Magnetic moments of Zr3NiSi3 (C2/m)

The starting structure is that of Sc3NiSi3 (C2/m), with Sc replaced by Zr.

VASP relaxed the atoms and the lattice in PBE, with PBE PAW potentials (Si, Ni_pv, Zr_sv), a 520 eV cutoff, Gaussian smearing of 0.1 eV and 8×8×2 k-points along the computed cell's own vectors. The spins are collinear and spin–orbit coupling is left out, so no moment has an orbital part. An atom's moment is the part within a sphere round it, so the atoms' moments needn't add up to the cell's.

Computing times, on virtual CPUs of a shared Intel Xeon server
Method | k-points | Work | Runs | Total CPU time
PBE (VASP) | 8×8×2 | 1 cell of 14 atoms, relaxed | 6 | 7.9 h
A total includes any relaxation, mostly from another method's geometry, and further runs for band edges, spin states, other properties or references, whose cells and meshes can differ.

The PBE formation energy is against the pure elements, each relaxed by the same method, and has no fitted corrections. In a test on known compounds, such values lay typically 0.05 eV per atom from measured enthalpies, and over 0.18 in one case of ten. It doesn't show whether the crystal is stable against other compounds.

The crystal is monoclinic, C2/m (No. 12), with a = 9.889 Å, b = 3.861 Å, c = 12.975 Å, β = 110.1°. These and the sites are of the conventional cell, and the computed one has 14 atoms.

Element | Site | Position | Spin moment in PBE (μB)
Si | 4i | 0.0341, 0, 0.2345 | 0.00
Si | 4i | 0.1368, 0, 0.5433 | 0.00
Si | 4i | 0.1143, 0, 0.0760 | 0.00
Ni | 4i | 0.2385, 0, 0.3968 | 0.00
Zr | 4i | 0.3931, 0, 0.0791 | 0.00
Zr | 4i | 0.5211, 0, 0.3781 | 0.00
Zr | 4i | 0.7468, 0, 0.2267 | 0.00

Net spin moment of the 14-atom cell: PBE gives 0.00 μB
Formation energy: PBE gives −0.941 eV/atom
Volume: PBE gives 16.62 Å³ per atom

In PBE the state given has no atom with a moment of 0.1 μB or more, and no gap or one of under 0.1 eV. Its spins started with sizes of 1.5 μB on Ni. The crystal was first relaxed from a start with parallel spins, and two other patterns of signs were then tried at that geometry. Both ended with much the same moments as the first. An order that wasn't tried may lie lower. The relaxation kept the symmetry of the atoms and their starting spins. Any distortions of under 0.02 Å were then averaged out.